Cu2GaTlS4 (I-42m)

This crystal was built from Cu2GaAlS4 (I-42m) by replacing Al by Tl.

Method
Our DFT code relaxed the cell in r2SCAN, with our DFT code's soft PAW datasets, plane waves to 500 eV, Gaussian smearing of 0.02 eV. That geometry also served for the hybrid HSE06 (VASP). A copy was also relaxed with PBEsol (our DFT code).

Computing times, on virtual CPUs of a shared AMD EPYC server
Method | k-points | One run
r2SCAN (our DFT code) | 7×7×7 | 69 s on 1 CPU
PBEsol (our DFT code) | 7×7×7 | 60 s on 1 CPU
r2SCAN+D3(BJ)-ATM (our DFT code) | 7×7×7 | 36 s on 1 CPU
MVS (VASP) | 7×7×7 | not given
N12-SX (VASP) | 4×4×4 | not given
HSE06 (VASP) | 4×4×4 | not given
One run is the wall time to compute the 8-atom cell from scratch, at fixed geometry with those k-points, plus any analysis of its bands, orbitals and charges, which differs between methods.

Spin-orbit coupling is left out of the properties listed below, though the crystal holds Tl. The formation energy's elemental references include the S8 molecule.

Structure
The crystal is tetragonal (I-42m). Its primitive cell in POSCAR format:
Cu2GaTlS4
1.0
-2.7518 2.7518 5.3723
2.7518 -2.7518 5.3723
2.7518 2.7518 -5.3723
Tl S Cu Ga
1 4 2 1
Direct
0.5 0.5 0
0.0907 0.6358 0
0.3642 0.3642 0.4548
0.6358 0.0907 0
0.9093 0.9093 0.5452
0.25 0.75 0.5
0.75 0.25 0.5
0 0 0

Tl has 4 S at 2.58 Å; Ga has 4 S at 2.30 Å; Cu has 4 S at 2.30 Å.

Stability
At 0 K, PBEsol finds no imaginary vibration at the zone centre.

Properties
Band gap (eV): r2SCAN gives 0.00, HSE06 gives 0.62, PBEsol gives 0.00
Formation energy (eV/atom): r2SCAN gives −0.528, PBEsol gives −0.435
Volume per atom (Å³): r2SCAN gives 20.34, PBEsol gives 19.92
Bulk modulus (GPa): PBEsol gives 76
Shear modulus (GPa): PBEsol gives 28
Debye temperature from elasticity (K): PBEsol gives 280

It has no band gap in r2SCAN.